PtTaCl6 (C2/m)

This crystal was derived from PdTaF6 (P-1) by replacing Pd by Pt, then replacing F by Cl.

Structure relaxed by r2SCAN+rVV10 in the program VASP. Relaxed separately: rev-vdW-DF2 (VASP).

Computing times, on virtual CPUs of a shared Intel Xeon server
Method | k-points | One run
r2SCAN+rVV10 (VASP) | 7×7×7 | 3.4 min on 16 CPUs
rev-vdW-DF2 (VASP) | 7×7×7 | 3.4 min on 16 CPUs
One run is the wall time to compute the 8-atom cell from scratch, at fixed geometry with those k-points, plus any analysis of its bands, orbitals and charges, which differs between methods.

The cell's proportions changed by 33% as it relaxed. The density of states is a broadened average over interpolated bands, and can be 20% or more from the value at the Fermi level itself.

The crystal is monoclinic (C2/m). Its primitive cell in JSON:
{"lattice_angstrom": [[-1.9024, 3.2837, 5.6269], [-5.4627, 0.0, 0.5614], [-1.9024, -3.2837, 5.6269]], "species": ["Cl", "Cl", "Cl", "Cl", "Cl", "Cl", "Pt", "Ta"], "fractional": [[0.1507, 0.8381, 0.6595], [0.8493, 0.1619, 0.3405], [0.3195, 0.432, 0.3195], [0.6805, 0.568, 0.6805], [0.3405, 0.1619, 0.8493], [0.6595, 0.8381, 0.1507], [0.0, 0.0, 0.0], [0.5, 0.5, 0.5]]}

Property | r2SCAN+rVV10 | rev-vdW-DF2
Formation energy (eV/atom) | −1.116 | −1.010
Volume per atom (Å³) | 24.36 | 24.54
Density of states at E_F (states/eV per atom) | 0.39 | 0.41

It has no band gap in r2SCAN+rVV10, and the states at the Fermi level are mainly Pt d, Ta d and Cl p. The hybrid HSE06 in the program VASP has no result, as it failed a test of convergence.